Magnetic moments of Li2Co5Si4O14 (P-1)

The starting structure is that of Li2Cu5Si4O14 (P-1), with Cu replaced by Co.

VASP relaxed the atoms and the lattice in PBE+U, with PBE PAW potentials (Li_sv, O, Si, Co), a 520 eV cutoff, Gaussian smearing of 0.05 eV, U = 3.32 eV on Co d and 5×4×3 k-points along the computed cell's own vectors. r2SCAN was run once at that geometry, with no U, from the same starting spins. The spins are collinear and spin–orbit coupling is left out, so no moment has an orbital part. An atom's moment is the part within a sphere round it, so the atoms' moments needn't add up to the cell's. In a test, such moments on V to Ni lay typically 0.2 to 0.4 μB from measured ordered moments. In a test, a search of spin orders like the one below ended with antiparallel spins for three in four known antiferromagnets, and with parallel ones for seven in eight ferromagnets.

Computing times, on virtual CPUs of a shared Intel Xeon server
Method | k-points | Work | Runs | Total CPU time
PBE+U (VASP) | 5×4×3 | 1 cell of 25 atoms, relaxed | 11 | 51 h
r2SCAN (VASP) | 5×4×3 | 1 cell of 25 atoms, fixed geometry | 1 | 3.6 h
A total includes any relaxation, mostly from another method's geometry, and further runs for band edges, spin states, other properties or references, whose cells and meshes can differ.

The PBE+U formation energy is against the pure elements, each relaxed by the same method but with no U on Co. It includes the fitted corrections of Wang et al. (2021) that the Materials Project uses: −0.687 eV for each O and −1.638 eV for each Co. In a test on known compounds, such values lay typically 0.05 eV per atom from measured enthalpies, and over 0.18 in one case of ten. It doesn't show whether the crystal is stable against other compounds.

The crystal is triclinic, P-1 (No. 2), with a = 5.447 Å, b = 7.502 Å, c = 8.003 Å, α = 114.7°, β = 91.4°, γ = 104.8°. These and the sites are of the conventional cell, and the computed one has 25 atoms.

Element | Site | Position | Spin moment in PBE+U (μB) | Spin moment in r2SCAN (μB)
Li | 2i | 0.2327, 0.1023, 0.4580 | 0.00 | 0.00
O | 2i | 0.1104, 0.8132, 0.4270 | 0.04 | 0.05
O | 2i | 0.3155, 0.2220, 0.0169 | 0.01 | 0.01
O | 2i | 0.4156, 0.3254, 0.7369 | 0.02 | 0.02
O | 2i | 0.0270, 0.1902, 0.2659 | 0.00 | 0.01
O | 2i | 0.5235, 0.0245, 0.2813 | 0.00 | 0.00
O | 2i | 0.3039, 0.5815, 0.5609 | −0.05 | −0.07
O | 2i | 0.1936, 0.6661, 0.0355 | 0.08 | 0.10
Si | 2i | 0.7940, 0.2173, 0.3942 | 0.00 | 0.00
Si | 2i | 0.4912, 0.7811, 0.1378 | 0.00 | 0.00
Co | 2i | 0.0868, 0.3897, 0.8145 | 2.72 | 2.68
Co | 2i | 0.3708, 0.4122, 0.2913 | −2.74 | −2.70
Co | 1a | 0, 0, 0 | 2.74 | 2.71

Net spin moment of the 25-atom cell: PBE+U gives 3.00 μB, r2SCAN gives 3.00 μB
Formation energy: PBE+U gives −2.360 eV/atom
Volume: PBE+U gives 11.36 Å³ per atom

In PBE+U the state given has antiparallel spins that don't cancel, and a gap at the computed k-points. Its spins started with sizes of 4 μB on Co. The crystal was first relaxed from a start with parallel spins, and two other patterns of signs were then tried at that geometry. The lower lay 5 meV per atom of Co below the first state, so it was relaxed in its turn and is the one given. The first had parallel spins, with a net moment of 15.00 μB for this cell. So small a difference leaves the true order open. The relaxation kept the symmetry of the atoms and their starting spins. Any distortions of under 0.02 Å were then averaged out.